Relaxed structures: VCoSi

One point defect at a time was put into VCoSi: Si vacancy (next to 3 Co and 6 V); V-on-Co antisite. The perfect cell has 27 atoms. Its lattice was held, and the atoms relaxed.

A neutral Si vacancy (next to 3 Co and 6 V) in VCoSi (P-62m), 27-atom cell, spin-polarized, relaxed in PBEsol:
{"group": "R3", "cell": {"a": 10.211, "c": 10.484}, "sites": [["Co", "9b", 0.1606, 0.4183, 0.8356], ["Co", "9b", 0.167, 0.4129, 0.4995], ["Co", "9b", 0.1708, 0.4227, 0.164], ["Si", "3a", 0, 0, 0.1733], ["Si", "3a", 0, 0, 0.8255], ["Si", "9b", 0.0015, 0.3294, 0.6663], ["Si", "9b", 0.0128, 0.6744, 0.8332], ["V", "9b", 0.0438, 0.8602, 0.6484], ["V", "9b", 0.0485, 0.8679, 0.3549], ["V", "9b", 0.0537, 0.8652, 0.9986]]}

A neutral V-on-Co antisite in VCoSi (P-62m), 27-atom cell, spin-polarized, relaxed in PBEsol:
27
Lattice="5.8955 0 3.4947 -2.9478 5.1057 3.4947 -2.9478 -5.1057 3.4947" pbc="T T T"
V -0.717 1.241 1.558
Co -0.694 -1.29 1.761
Co 1.464 -0.044 1.761
V -2.429 0.081 3.382
V 1.144 2.144 3.382
V -1.629 2.822 3.367
Si -2.82 4.885 3.425
V -1.705 -2.984 3.539
V 1.26 -2.182 3.533
Si 0.027 -0.047 3.525
V 3.437 -0.015 3.539
Si -2.913 -1.559 5.181
Si 2.806 1.743 5.181
Si -0.001 -3.399 5.3
Si 2.944 -1.699 5.3
Co -0.717 -1.257 5.271
Co 1.447 -0.008 5.271
Co -0.731 1.266 5.258
Si -2.907 1.685 5.255
Si -0.006 3.36 5.255
Co 2.202 -3.815 5.459
Si -0.066 0.114 7.028
V 1.181 -2.046 7.05
V -2.526 0.003 7.071
V 1.26 2.189 7.071
Co -0.785 -1.246 8.663
Co 1.472 0.057 8.663
